Relaxed structures: ZrNiAl

In ZrNiAl, a fraction x of the Zr atoms was replaced by Hf. Every composition used one cell of 9 atoms with 3 of these sites, and the atoms and the lattice relaxed.

HfNiAl (P-62m), relaxed in PBEsol (VASP):
{"group": "P-62m", "cell": {"a": 6.812, "c": 3.405}, "sites": [["Al", "3f", 0, 0.2512, 0], ["Hf", "3g", 0, 0.5917, 0.5], ["Ni", "1b", 0, 0, 0.5], ["Ni", "2c", "1/3", "2/3", 0]]}
